Relaxed structures: Al3BP3Sb

In Al3BP3Sb, every P atom was replaced by N or As. Each began in the structure of Al3BP3Sb, and the atoms and the lattice relaxed within its symmetry.

Al3BP3Sb (P3m1), relaxed in AM05 (VASP):
{"group": "P3m1", "cell": {"a": 3.78, "c": 12.911}, "sites": [["Al", "1b", "1/3", "2/3", 0.509], ["Al", "1c", "2/3", "1/3", 0.2621], ["Al", "1c", "2/3", "1/3", 0.7571], ["B", "1b", "1/3", "2/3", 0.9828], ["P", "1b", "1/3", "2/3", 0.6915], ["P", "1c", "2/3", "1/3", 0.4432], ["P", "1c", "2/3", "1/3", 0.9417], ["Sb", "1b", "1/3", "2/3", 0.1605]]}

Al3BP3Sb (P3m1), relaxed in OFR2 (VASP):
{"group": "P3m1", "cell": {"a": 3.796, "c": 12.867}, "sites": [["Al", "1b", "1/3", "2/3", 0.5084], ["Al", "1c", "2/3", "1/3", 0.2616], ["Al", "1c", "2/3", "1/3", 0.7561], ["B", "1b", "1/3", "2/3", 0.9837], ["P", "1b", "1/3", "2/3", 0.6914], ["P", "1c", "2/3", "1/3", 0.4435], ["P", "1c", "2/3", "1/3", 0.9408], ["Sb", "1b", "1/3", "2/3", 0.1625]]}

Al3BP3Sb (P3m1), relaxed in r2SCAN+SOC (our DFT code):
{"group": "P3m1", "cell": {"a": 3.811, "c": 12.875}, "sites": [["Al", "1b", "1/3", "2/3", 0.5077], ["Al", "1c", "2/3", "1/3", 0.2608], ["Al", "1c", "2/3", "1/3", 0.7558], ["B", "1b", "1/3", "2/3", 0.9852], ["P", "1b", "1/3", "2/3", 0.6912], ["P", "1c", "2/3", "1/3", 0.443], ["P", "1c", "2/3", "1/3", 0.941], ["Sb", "1b", "1/3", "2/3", 0.1632]]}

Al3BP3Sb (P3m1), relaxed in BLYP (SIESTA):
{"group": "P3m1", "cell": {"a": 3.927, "c": 13.104}, "sites": [["Al", "1b", "1/3", "2/3", 0.5067], ["Al", "1c", "2/3", "1/3", 0.2597], ["Al", "1c", "2/3", "1/3", 0.7548], ["B", "1b", "1/3", "2/3", 0.986], ["P", "1b", "1/3", "2/3", 0.6912], ["P", "1c", "2/3", "1/3", 0.4431], ["P", "1c", "2/3", "1/3", 0.9408], ["Sb", "1b", "1/3", "2/3", 0.1656]]}

Al3BN3Sb (P3m1), unstable to distortion according to a learned potential, relaxed in r2SCAN (our DFT code):
{"group": "P3m1", "cell": {"a": 2.969, "c": 13.623}, "sites": [["Al", "1b", "1/3", "2/3", 0.5537], ["Al", "1c", "2/3", "1/3", 0.3659], ["Al", "1c", "2/3", "1/3", 0.7403], ["B", "1b", "1/3", "2/3", 0.916], ["N", "1b", "1/3", "2/3", 0.693], ["N", "1c", "2/3", "1/3", 0.5068], ["N", "1c", "2/3", "1/3", 0.8819], ["Sb", "1b", "1/3", "2/3", 0.0904]]}

Al3BN3Sb (P3m1), unstable to distortion according to a learned potential, relaxed in PBEsol (our DFT code):
{"group": "P3m1", "cell": {"a": 2.962, "c": 13.284}, "sites": [["Al", "1b", "1/3", "2/3", 0.5494], ["Al", "1c", "2/3", "1/3", 0.3557], ["Al", "1c", "2/3", "1/3", 0.7417], ["B", "1b", "1/3", "2/3", 0.921], ["N", "1b", "1/3", "2/3", 0.6924], ["N", "1c", "2/3", "1/3", 0.5004], ["N", "1c", "2/3", "1/3", 0.8875], ["Sb", "1b", "1/3", "2/3", 0.1]]}

Al3BN3Sb (P3m1), unstable to distortion according to a learned potential, relaxed in AM05 (VASP):
{"group": "P3m1", "cell": {"a": 2.962, "c": 13.249}, "sites": [["Al", "1b", "1/3", "2/3", 0.5489], ["Al", "1c", "2/3", "1/3", 0.3549], ["Al", "1c", "2/3", "1/3", 0.7417], ["B", "1b", "1/3", "2/3", 0.9212], ["N", "1b", "1/3", "2/3", 0.6923], ["N", "1c", "2/3", "1/3", 0.4999], ["N", "1c", "2/3", "1/3", 0.8878], ["Sb", "1b", "1/3", "2/3", 0.1012]]}

Al3BN3Sb (P3m1), unstable to distortion according to a learned potential, relaxed in OFR2 (VASP):
{"group": "P3m1", "cell": {"a": 2.971, "c": 13.468}, "sites": [["Al", "1b", "1/3", "2/3", 0.5515], ["Al", "1c", "2/3", "1/3", 0.3605], ["Al", "1c", "2/3", "1/3", 0.7411], ["B", "1b", "1/3", "2/3", 0.9191], ["N", "1b", "1/3", "2/3", 0.6925], ["N", "1c", "2/3", "1/3", 0.5032], ["N", "1c", "2/3", "1/3", 0.8845], ["Sb", "1b", "1/3", "2/3", 0.0956]]}

Al3BN3Sb (P3m1), unstable to distortion according to a learned potential, relaxed in r2SCAN+SOC (our DFT code):
{"group": "P3m1", "cell": {"a": 2.97, "c": 13.627}, "sites": [["Al", "1b", "1/3", "2/3", 0.5537], ["Al", "1c", "2/3", "1/3", 0.3659], ["Al", "1c", "2/3", "1/3", 0.7404], ["B", "1b", "1/3", "2/3", 0.916], ["N", "1b", "1/3", "2/3", 0.693], ["N", "1c", "2/3", "1/3", 0.5067], ["N", "1c", "2/3", "1/3", 0.8819], ["Sb", "1b", "1/3", "2/3", 0.0903]]}

Al3BN3Sb (P3m1), unstable to distortion according to a learned potential, relaxed in HSE06 (our DFT code):
{"group": "P3m1", "cell": {"a": 2.962, "c": 13.358}, "sites": [["Al", "1b", "1/3", "2/3", 0.5511], ["Al", "1c", "2/3", "1/3", 0.3594], ["Al", "1c", "2/3", "1/3", 0.7415], ["B", "1b", "1/3", "2/3", 0.9196], ["N", "1b", "1/3", "2/3", 0.6925], ["N", "1c", "2/3", "1/3", 0.5023], ["N", "1c", "2/3", "1/3", 0.8853], ["Sb", "1b", "1/3", "2/3", 0.0964]]}

Al3BN3Sb (P3m1), unstable to distortion according to a learned potential, relaxed in BLYP (SIESTA):
{"group": "P3m1", "cell": {"a": 3.037, "c": 14.684}, "sites": [["Al", "1b", "1/3", "2/3", 0.5631], ["Al", "1c", "2/3", "1/3", 0.3856], ["Al", "1c", "2/3", "1/3", 0.7387], ["B", "1b", "1/3", "2/3", 0.905], ["N", "1b", "1/3", "2/3", 0.6944], ["N", "1c", "2/3", "1/3", 0.519], ["N", "1c", "2/3", "1/3", 0.8721], ["Sb", "1b", "1/3", "2/3", 0.0701]]}

Al3BAs3Sb (P3m1), relaxed in r2SCAN (our DFT code):
{"group": "P3m1", "cell": {"a": 3.943, "c": 13.167}, "sites": [["Al", "1b", "1/3", "2/3", 0.5044], ["Al", "1c", "2/3", "1/3", 0.2535], ["Al", "1c", "2/3", "1/3", 0.7562], ["As", "1b", "1/3", "2/3", 0.6907], ["As", "1c", "2/3", "1/3", 0.439], ["As", "1c", "2/3", "1/3", 0.9446], ["B", "1b", "1/3", "2/3", 0.9931], ["Sb", "1b", "1/3", "2/3", 0.1665]]}

Al3BAs3Sb (P3m1), relaxed in PBEsol (our DFT code):
{"group": "P3m1", "cell": {"a": 3.919, "c": 13.18}, "sites": [["Al", "1b", "1/3", "2/3", 0.5053], ["Al", "1c", "2/3", "1/3", 0.254], ["Al", "1c", "2/3", "1/3", 0.7576], ["As", "1b", "1/3", "2/3", 0.691], ["As", "1c", "2/3", "1/3", 0.4389], ["As", "1c", "2/3", "1/3", 0.9457], ["B", "1b", "1/3", "2/3", 0.9914], ["Sb", "1b", "1/3", "2/3", 0.1642]]}

Al3BAs3Sb (P3m1), relaxed in AM05 (VASP):
{"group": "P3m1", "cell": {"a": 3.932, "c": 13.196}, "sites": [["Al", "1b", "1/3", "2/3", 0.5052], ["Al", "1c", "2/3", "1/3", 0.2539], ["Al", "1c", "2/3", "1/3", 0.7575], ["As", "1b", "1/3", "2/3", 0.6911], ["As", "1c", "2/3", "1/3", 0.439], ["As", "1c", "2/3", "1/3", 0.9457], ["B", "1b", "1/3", "2/3", 0.9912], ["Sb", "1b", "1/3", "2/3", 0.1644]]}

Al3BAs3Sb (P3m1), relaxed in OFR2 (VASP):
{"group": "P3m1", "cell": {"a": 3.933, "c": 13.149}, "sites": [["Al", "1b", "1/3", "2/3", 0.5047], ["Al", "1c", "2/3", "1/3", 0.2539], ["Al", "1c", "2/3", "1/3", 0.7566], ["As", "1b", "1/3", "2/3", 0.6909], ["As", "1c", "2/3", "1/3", 0.4392], ["As", "1c", "2/3", "1/3", 0.9448], ["B", "1b", "1/3", "2/3", 0.9918], ["Sb", "1b", "1/3", "2/3", 0.1661]]}

Al3BAs3Sb (P3m1), relaxed in r2SCAN+SOC (our DFT code):
{"group": "P3m1", "cell": {"a": 3.943, "c": 13.172}, "sites": [["Al", "1b", "1/3", "2/3", 0.5044], ["Al", "1c", "2/3", "1/3", 0.2536], ["Al", "1c", "2/3", "1/3", 0.7562], ["As", "1b", "1/3", "2/3", 0.6907], ["As", "1c", "2/3", "1/3", 0.439], ["As", "1c", "2/3", "1/3", 0.9446], ["B", "1b", "1/3", "2/3", 0.9929], ["Sb", "1b", "1/3", "2/3", 0.1664]]}

Al3BAs3Sb (P3m1), relaxed in HSE06 (our DFT code):
{"group": "P3m1", "cell": {"a": 3.935, "c": 13.164}, "sites": [["Al", "1b", "1/3", "2/3", 0.5044], ["Al", "1c", "2/3", "1/3", 0.253], ["Al", "1c", "2/3", "1/3", 0.7567], ["As", "1b", "1/3", "2/3", 0.6908], ["As", "1c", "2/3", "1/3", 0.4386], ["As", "1c", "2/3", "1/3", 0.9453], ["B", "1b", "1/3", "2/3", 0.9931], ["Sb", "1b", "1/3", "2/3", 0.166]]}

Al3BAs3Sb (P3m1), relaxed in BLYP (SIESTA):
{"group": "P3m1", "cell": {"a": 4.064, "c": 13.474}, "sites": [["Al", "1b", "1/3", "2/3", 0.5038], ["Al", "1c", "2/3", "1/3", 0.2527], ["Al", "1c", "2/3", "1/3", 0.7554], ["As", "1b", "1/3", "2/3", 0.6908], ["As", "1c", "2/3", "1/3", 0.439], ["As", "1c", "2/3", "1/3", 0.9442], ["B", "1b", "1/3", "2/3", 0.9939], ["Sb", "1b", "1/3", "2/3", 0.1682]]}

Al3BAs3Sb (P3m1), held on the lattice of Al3BP3Sb, relaxed in r2SCAN (our DFT code):
{"group": "P3m1", "cell": {"a": 3.811, "c": 12.872}, "sites": [["Al", "1b", "1/3", "2/3", 0.5059], ["Al", "1c", "2/3", "1/3", 0.2554], ["Al", "1c", "2/3", "1/3", 0.7576], ["As", "1b", "1/3", "2/3", 0.6907], ["As", "1c", "2/3", "1/3", 0.4391], ["As", "1c", "2/3", "1/3", 0.9447], ["B", "1b", "1/3", "2/3", 0.9905], ["Sb", "1b", "1/3", "2/3", 0.1641]]}

Al3BAs3Sb (P3m1), held on the lattice of Al3BP3Sb, relaxed in PBEsol (our DFT code):
{"group": "P3m1", "cell": {"a": 3.777, "c": 12.894}, "sites": [["Al", "1b", "1/3", "2/3", 0.5074], ["Al", "1c", "2/3", "1/3", 0.2563], ["Al", "1c", "2/3", "1/3", 0.7595], ["As", "1b", "1/3", "2/3", 0.6909], ["As", "1c", "2/3", "1/3", 0.4388], ["As", "1c", "2/3", "1/3", 0.9457], ["B", "1b", "1/3", "2/3", 0.9883], ["Sb", "1b", "1/3", "2/3", 0.1611]]}

Al3BAs3Sb (P3m1), held on the lattice of Al3BP3Sb, relaxed in AM05 (VASP):
{"group": "P3m1", "cell": {"a": 3.78, "c": 12.911}, "sites": [["Al", "1b", "1/3", "2/3", 0.5074], ["Al", "1c", "2/3", "1/3", 0.2565], ["Al", "1c", "2/3", "1/3", 0.7595], ["As", "1b", "1/3", "2/3", 0.6909], ["As", "1c", "2/3", "1/3", 0.439], ["As", "1c", "2/3", "1/3", 0.9456], ["B", "1b", "1/3", "2/3", 0.988], ["Sb", "1b", "1/3", "2/3", 0.161]]}

Al3BAs3Sb (P3m1), held on the lattice of Al3BP3Sb, relaxed in OFR2 (VASP):
{"group": "P3m1", "cell": {"a": 3.796, "c": 12.864}, "sites": [["Al", "1b", "1/3", "2/3", 0.5065], ["Al", "1c", "2/3", "1/3", 0.256], ["Al", "1c", "2/3", "1/3", 0.7582], ["As", "1b", "1/3", "2/3", 0.6908], ["As", "1c", "2/3", "1/3", 0.4393], ["As", "1c", "2/3", "1/3", 0.9448], ["B", "1b", "1/3", "2/3", 0.9892], ["Sb", "1b", "1/3", "2/3", 0.1633]]}

Al3BAs3Sb (P3m1), held on the lattice of Al3BP3Sb, relaxed in r2SCAN+SOC (our DFT code):
{"group": "P3m1", "cell": {"a": 3.811, "c": 12.875}, "sites": [["Al", "1b", "1/3", "2/3", 0.5059], ["Al", "1c", "2/3", "1/3", 0.2554], ["Al", "1c", "2/3", "1/3", 0.7577], ["As", "1b", "1/3", "2/3", 0.6907], ["As", "1c", "2/3", "1/3", 0.4391], ["As", "1c", "2/3", "1/3", 0.9447], ["B", "1b", "1/3", "2/3", 0.9905], ["Sb", "1b", "1/3", "2/3", 0.1641]]}

Al3BAs3Sb (P3m1), held on the lattice of Al3BP3Sb, relaxed in HSE06 (our DFT code):
{"group": "P3m1", "cell": {"a": 3.808, "c": 12.835}, "sites": [["Al", "1b", "1/3", "2/3", 0.5055], ["Al", "1c", "2/3", "1/3", 0.2545], ["Al", "1c", "2/3", "1/3", 0.758], ["As", "1b", "1/3", "2/3", 0.6908], ["As", "1c", "2/3", "1/3", 0.4388], ["As", "1c", "2/3", "1/3", 0.9455], ["B", "1b", "1/3", "2/3", 0.9908], ["Sb", "1b", "1/3", "2/3", 0.1641]]}

Al3BAs3Sb (P3m1), held on the lattice of Al3BP3Sb, relaxed in BLYP (SIESTA):
{"group": "P3m1", "cell": {"a": 3.927, "c": 13.103}, "sites": [["Al", "1b", "1/3", "2/3", 0.5048], ["Al", "1c", "2/3", "1/3", 0.2541], ["Al", "1c", "2/3", "1/3", 0.7563], ["As", "1b", "1/3", "2/3", 0.6909], ["As", "1c", "2/3", "1/3", 0.4394], ["As", "1c", "2/3", "1/3", 0.9444], ["B", "1b", "1/3", "2/3", 0.9917], ["Sb", "1b", "1/3", "2/3", 0.1664]]}
